Relaxed structures: FeNiB

Films of FeNiB with (110) faces were cut to different thicknesses. Each has the bulk's composition, and bare surfaces. Indices refer to the conventional cell of the ordered crystal (Fmmm). On the tetragonal axes of the simpler crystal in which Fe and Ni aren't told apart, (110) is of the type {112}. The in-plane lattice was held at the bulk's, and all atoms relaxed.

FeNiB (Fmmm), spin-polarized, relaxed in PBEsol (Quantum ESPRESSO):
{"group": "Fmmm", "cell": {"a": 4.148, "b": 6.969, "c": 7.123}, "sites": [["B", "8f", 0.25, 0.25, 0.25], ["Fe", "8h", 0, 0.1672, 0.5], ["Ni", "8i", 0, 0, 0.1676]]}

The (110) surface of FeNiB (Fmmm), 3.6 Å film, spin-polarized, relaxed in PBEsol (Quantum ESPRESSO):
12
Lattice="7.1235 0 0 0 4.0549 0 0 0 15.9658" pbc="T T F"
Fe 0 2.071 6.714
Ni 2.311 1.088 7.044
Ni 4.813 1.088 7.044
B 1.697 3.109 7.23
B 5.426 3.109 7.23
Fe 0 0.078 7.943
Fe 3.562 3.1 8.023
B 1.864 0.07 8.736
B 5.259 0.07 8.736
Ni 1.251 2.09 8.922
Ni 5.872 2.09 8.922
Fe 3.562 1.108 9.252

The (110) surface of FeNiB (Fmmm), 5.3 Å film, spin-polarized, relaxed in PBEsol (Quantum ESPRESSO):
18
Lattice="7.1235 0 0 0 4.0549 0 0 0 17.7443" pbc="T T F"
Fe 0 2.108 6.552
Ni 2.327 1.07 7.132
Ni 4.796 1.07 7.132
B 1.761 3.134 7.182
B 5.363 3.134 7.182
Fe 0 0.083 7.688
Fe 3.562 3.114 8.131
B 1.812 0.092 8.872
B 5.312 0.092 8.872
Ni 1.177 2.119 8.872
Ni 5.946 2.119 8.872
Fe 3.562 1.124 9.614
Fe 0 0.1 10.056
B 1.761 1.104 10.562
B 5.363 1.104 10.562
Ni 2.327 3.168 10.612
Ni 4.796 3.168 10.612
Fe 0 2.13 11.192

The (110) surface of FeNiB (Fmmm), 7.1 Å film, spin-polarized, relaxed in PBEsol (Quantum ESPRESSO):
24
Lattice="7.1235 0 0 0 4.0549 0 0 0 19.5227" pbc="T T F"
Fe 0 2.083 6.563
Ni 2.311 1.076 7.12
Ni 4.813 1.076 7.12
B 1.731 3.111 7.195
B 5.393 3.111 7.195
Fe 0 0.078 7.703
Fe 3.562 3.122 8.083
B 1.776 0.073 8.831
B 5.347 0.073 8.831
Ni 1.176 2.09 8.931
Ni 5.947 2.09 8.931
Fe 3.562 1.129 9.419
Fe 0 0.114 10.104
Ni 2.385 3.208 10.592
Ni 4.738 3.208 10.592
B 1.786 1.17 10.692
B 5.338 1.17 10.692
Fe 0 2.176 11.439
Fe 3.562 1.165 11.82
B 1.831 2.187 12.327
B 5.292 2.187 12.327
Ni 1.251 0.167 12.402
Ni 5.872 0.167 12.402
Fe 3.562 3.214 12.959
